Relaxed structures: FeCoNi

The outermost plane of Fe on both faces of a (001) film of FeCoNi was replaced by Mo, Ru or Pd. The film has 12 atoms in its cell. They relaxed, at the in-plane lattice that an earlier step gave it.

A (001) film of FeCoNi, about 12 Å thick (on the ordered crystal's own axes), spin-polarized, relaxed in PBE (Quantum ESPRESSO):
12
Lattice="2.7094 0 0 0 4.1151 0 0 0 23.1873" pbc="T T F"
Fe 1.355 2.599 6.502
Co 0 0.546 6.599
Ni 0 3.094 8.524
Ni 1.355 1.049 8.571
Fe 1.355 3.604 10.548
Co 0 1.552 10.63
Fe 1.355 1.532 12.639
Co 0 3.584 12.557
Ni 1.355 4.087 14.616
Ni 0 2.042 14.664
Co 0 0.475 16.588
Fe 1.355 2.537 16.685

A (001) film of FeCoNi, about 12 Å thick (on the ordered crystal's own axes), with Mo for the outermost Fe, spin-polarized, relaxed in PBE (Quantum ESPRESSO):
12
Lattice="2.7094 0 0 0 4.1151 0 0 0 23.1674" pbc="T T F"
Mo 1.355 2.517 6.408
Co 0 0.475 6.545
Ni 1.355 1.051 8.524
Ni 0 3.108 8.543
Co 0 1.545 10.589
Fe 1.355 3.601 10.565
Fe 1.355 1.535 12.602
Co 0 3.591 12.579
Ni 0 2.028 14.624
Ni 1.355 4.085 14.643
Co 0 0.546 16.623
Mo 1.355 2.619 16.759

A (001) film of FeCoNi, about 12 Å thick (on the ordered crystal's own axes), with Ru for the outermost Fe, spin-polarized, relaxed in PBE (Quantum ESPRESSO):
12
Lattice="2.7094 0 0 0 4.1151 0 0 0 23.1674" pbc="T T F"
Ru 1.355 2.545 6.42
Co 0 0.501 6.551
Ni 1.355 1.08 8.548
Ni 0 3.137 8.531
Fe 1.355 3.605 10.545
Co 0 1.552 10.603
Fe 1.355 1.531 12.623
Co 0 3.584 12.564
Ni 0 1.999 14.637
Ni 1.355 4.056 14.62
Co 0 0.519 16.617
Ru 1.355 2.591 16.747

A (001) film of FeCoNi, about 12 Å thick (on the ordered crystal's own axes), with Pd for the outermost Fe, spin-polarized, relaxed in PBE (Quantum ESPRESSO):
12
Lattice="2.7094 0 0 0 4.1151 0 0 0 23.1674" pbc="T T F"
Pd 1.355 3.333 6.113
Co 0 1.274 6.714
Ni 0 3.188 8.413
Ni 1.355 1.131 8.675
Fe 1.355 3.58 10.467
Co 0 1.553 10.672
Co 0 3.583 12.495
Fe 1.355 1.556 12.701
Ni 1.355 4.005 14.493
Ni 0 1.948 14.755
Co 0 3.862 16.453
Pd 1.355 1.803 17.055
